GaAl2PAs2 (I-4m2)

The starting structure is that of AlAs (F-43m), with 1/3 of the As replaced by P and 1/3 of the Al replaced by Ga in one ordered arrangement.

How was it computed?
We optimised the atoms and lattice with plane-wave PBE in VASP, keeping the symmetry. For comparison we relaxed it with the machine-learned potential PET-MAD-S 1.6 and r2SCAN (VASP).

Computing times, on virtual CPUs of a shared server
Method | k-points | One run
PBE (VASP) | 10×10×10 | 1.9 min on 1 CPU
r2SCAN (VASP) | 10×10×10 | 4 min on 2 CPUs
PET-MAD-S 1.6 | n/a | under 1 s on 1 CPU
One run is the wall time to compute the 6-atom cell from scratch, at fixed geometry with those k-points, plus any analysis of its bands, orbitals and charges, which differs between methods.

The formation energy's elemental references include orthorhombic P.

What does the calculation predict?
Property | PBE | PET-MAD-S 1.6 | r2SCAN
Band gap (eV) | 1.30 | n/a | 1.72
Formation energy (eV/atom) | −0.479 | −0.591 | n/a
Volume per atom (Å³) | 22.66 | 22.09 | 22.01
Bulk modulus (GPa) | n/a | 70 | n/a
Harmonic-mean electron mass (m_e) | 0.124 | n/a | 0.340
Harmonic-mean hole mass (m_e) | 0.21 | n/a | 0.25

In PBE the gap is direct; the valence edge is mainly As p.

What is known of its stability?
At 0 K, PET-MAD-S 1.6 finds no imaginary vibration in a supercell of 24 atoms.

Where are the atoms?
The crystal is tetragonal (I-4m2). Its primitive cell in JSON:
{"lattice_angstrom": [[0.0, -4.0046, 0.0], [-4.0046, 0.0, 0.0], [2.0023, -2.0023, -8.4773]], "species": ["Al", "Al", "P", "Ga", "As", "As"], "fractional": [[0.3291, 0.6709, 0.3418], [0.6709, 0.3291, 0.6582], [0.25, 0.25, 0.5], [0.0, 0.0, 0.0], [0.9141, 0.5859, 0.1717], [0.5859, 0.9141, 0.8283]]}

Al has 2 As at 2.47 and 2 P at 2.41 Å; Ga has 4 As at 2.48 Å.